Relaxed structures: Rb2KInBr4

In Rb2KInBr4, a fraction x of the Br atoms was replaced by I. Every composition used one cell of 8 atoms with 4 of these sites, and the atoms and the lattice relaxed.

Rb2KInBr4 (P2/m), relaxed in HSE06 (our DFT code):
{"group": "P2/m", "cell": {"a": 8.356, "b": 4.834, "c": 8.376, "beta": 109.44}, "sites": [["Br", "2m", 0.261, 0, 0.7548], ["Br", "2n", 0.2596, 0.5, 0.2514], ["In", "1g", 0.5, 0, 0.5], ["K", "1e", 0.5, 0.5, 0], ["Rb", "1a", 0, 0, 0], ["Rb", "1f", 0, 0.5, 0.5]]}

Rb2KInBr4 (P2/m), relaxed in LAK (VASP):
{"group": "P2/m", "cell": {"a": 8.293, "b": 4.788, "c": 8.341, "beta": 109.36}, "sites": [["Br", "2m", 0.2596, 0, 0.7586], ["Br", "2n", 0.2555, 0.5, 0.2458], ["In", "1g", 0.5, 0, 0.5], ["K", "1e", 0.5, 0.5, 0], ["Rb", "1a", 0, 0, 0], ["Rb", "1f", 0, 0.5, 0.5]]}

Rb2KInBr4 (P2/m), relaxed in r2SCAN0+SOC (our DFT code):
{"group": "P2/m", "cell": {"a": 8.273, "b": 4.789, "c": 8.312, "beta": 109.42}, "sites": [["Br", "2m", 0.2613, 0, 0.7556], ["Br", "2n", 0.2594, 0.5, 0.2506], ["In", "1g", 0.5, 0, 0.5], ["K", "1e", 0.5, 0.5, 0], ["Rb", "1a", 0, 0, 0], ["Rb", "1f", 0, 0.5, 0.5]]}

Rb2KInIBr3 (Pm), relaxed in PBEsol (our DFT code):
{"group": "Pm", "cell": {"a": 8.319, "b": 4.797, "c": 8.347, "beta": 109.41}, "sites": [["Br", "1a", 0.7402, 0, 0.241], ["Br", "1b", 0.2612, 0.5, 0.2576], ["Br", "1b", 0.7374, 0.5, 0.7483], ["I", "1a", 0.2662, 0, 0.7487], ["In", "1a", 0.5039, 0, 0.4972], ["K", "1b", 0.5116, 0.5, 0.0154], ["Rb", "1a", 0.9967, 0, 0.004], ["Rb", "1b", 0.9827, 0.5, 0.4878]]}

Rb2KInIBr3 (Pm), relaxed in r2SCAN (our DFT code):
{"group": "Pm", "cell": {"a": 8.426, "b": 4.866, "c": 8.475, "beta": 109.41}, "sites": [["Br", "1a", 0.7405, 0, 0.2382], ["Br", "1b", 0.2599, 0.5, 0.2558], ["Br", "1b", 0.7401, 0.5, 0.7523], ["I", "1a", 0.2654, 0, 0.7486], ["In", "1a", 0.5039, 0, 0.4988], ["K", "1b", 0.5116, 0.5, 0.0151], ["Rb", "1a", 0.9977, 0, 0.0046], ["Rb", "1b", 0.9808, 0.5, 0.4867]]}

Rb2KInI2Br2 (P2/m), relaxed in PBEsol (our DFT code):
{"group": "P2/m", "cell": {"a": 8.471, "b": 4.889, "c": 8.492, "beta": 109.4}, "sites": [["Br", "2m", 0.2614, 0, 0.752], ["I", "2n", 0.2649, 0.5, 0.256], ["In", "1g", 0.5, 0, 0.5], ["K", "1e", 0.5, 0.5, 0], ["Rb", "1a", 0, 0, 0], ["Rb", "1f", 0, 0.5, 0.5]]}

Rb2KInI2Br2 (P2/m), relaxed in r2SCAN (our DFT code):
{"group": "P2/m", "cell": {"a": 8.593, "b": 4.961, "c": 8.632, "beta": 109.47}, "sites": [["Br", "2m", 0.2597, 0, 0.7549], ["I", "2n", 0.2638, 0.5, 0.2543], ["In", "1g", 0.5, 0, 0.5], ["K", "1e", 0.5, 0.5, 0], ["Rb", "1a", 0, 0, 0], ["Rb", "1f", 0, 0.5, 0.5]]}

Rb2KInI2Br2 (P2/m), relaxed in LAK (VASP):
{"group": "P2/m", "cell": {"a": 8.596, "b": 4.999, "c": 8.65, "beta": 109.47}, "sites": [["Br", "2m", 0.2564, 0, 0.7584], ["I", "2n", 0.2591, 0.5, 0.2488], ["In", "1g", 0.5, 0, 0.5], ["K", "1e", 0.5, 0.5, 0], ["Rb", "1a", 0, 0, 0], ["Rb", "1f", 0, 0.5, 0.5]]}

Rb2KInI2Br2 (P2/m), relaxed in r2SCAN0+SOC (our DFT code):
{"group": "P2/m", "cell": {"a": 8.588, "b": 4.957, "c": 8.625, "beta": 109.46}, "sites": [["Br", "2m", 0.2588, 0, 0.7552], ["I", "2n", 0.263, 0.5, 0.2536], ["In", "1g", 0.5, 0, 0.5], ["K", "1e", 0.5, 0.5, 0], ["Rb", "1a", 0, 0, 0], ["Rb", "1f", 0, 0.5, 0.5]]}

Rb2KInI3Br (Pm), relaxed in PBEsol (our DFT code):
{"group": "Pm", "cell": {"a": 8.589, "b": 4.932, "c": 8.612, "beta": 109.32}, "sites": [["Br", "1a", 0.7421, 0, 0.2412], ["I", "1a", 0.266, 0, 0.7466], ["I", "1b", 0.264, 0.5, 0.2599], ["I", "1b", 0.7339, 0.5, 0.7462], ["In", "1a", 0.5021, 0, 0.4997], ["K", "1b", 0.5131, 0.5, 0.0162], ["Rb", "1a", 0.9967, 0, 0.0043], ["Rb", "1b", 0.982, 0.5, 0.486]]}

Rb2KInI3Br (Pm), relaxed in r2SCAN (our DFT code):
{"group": "Pm", "cell": {"a": 8.717, "b": 5.011, "c": 8.765, "beta": 109.39}, "sites": [["Br", "1a", 0.7439, 0, 0.2369], ["I", "1a", 0.2644, 0, 0.7474], ["I", "1b", 0.2633, 0.5, 0.2585], ["I", "1b", 0.7364, 0.5, 0.7491], ["In", "1a", 0.5003, 0, 0.5031], ["K", "1b", 0.5139, 0.5, 0.0165], ["Rb", "1a", 0.9978, 0, 0.0047], ["Rb", "1b", 0.9799, 0.5, 0.4839]]}

Rb2KInI4 (P2/m), relaxed in HSE06 (our DFT code):
{"group": "P2/m", "cell": {"a": 8.905, "b": 5.143, "c": 8.913, "beta": 109.44}, "sites": [["I", "2m", 0.2621, 0, 0.7529], ["I", "2n", 0.2625, 0.5, 0.255], ["In", "1g", 0.5, 0, 0.5], ["K", "1e", 0.5, 0.5, 0], ["Rb", "1a", 0, 0, 0], ["Rb", "1f", 0, 0.5, 0.5]]}

Rb2KInI4 (P2/m), relaxed in PBEsol (our DFT code):
{"group": "P2/m", "cell": {"a": 8.702, "b": 5.023, "c": 8.711, "beta": 109.42}, "sites": [["I", "2m", 0.2639, 0, 0.7516], ["I", "2n", 0.2654, 0.5, 0.2577], ["In", "1g", 0.5, 0, 0.5], ["K", "1e", 0.5, 0.5, 0], ["Rb", "1a", 0, 0, 0], ["Rb", "1f", 0, 0.5, 0.5]]}

Rb2KInI4 (P2/m), relaxed in LAK (VASP):
{"group": "P2/m", "cell": {"a": 8.883, "b": 5.112, "c": 8.921, "beta": 109.31}, "sites": [["I", "2m", 0.2599, 0, 0.7568], ["I", "2n", 0.2573, 0.5, 0.2487], ["In", "1g", 0.5, 0, 0.5], ["K", "1e", 0.5, 0.5, 0], ["Rb", "1a", 0, 0, 0], ["Rb", "1f", 0, 0.5, 0.5]]}

Rb2KInI4 (P2/m), relaxed in r2SCAN0+SOC (our DFT code):
{"group": "P2/m", "cell": {"a": 8.836, "b": 5.102, "c": 8.852, "beta": 109.42}, "sites": [["I", "2m", 0.2621, 0, 0.7536], ["I", "2n", 0.2622, 0.5, 0.2541], ["In", "1g", 0.5, 0, 0.5], ["K", "1e", 0.5, 0.5, 0], ["Rb", "1a", 0, 0, 0], ["Rb", "1f", 0, 0.5, 0.5]]}
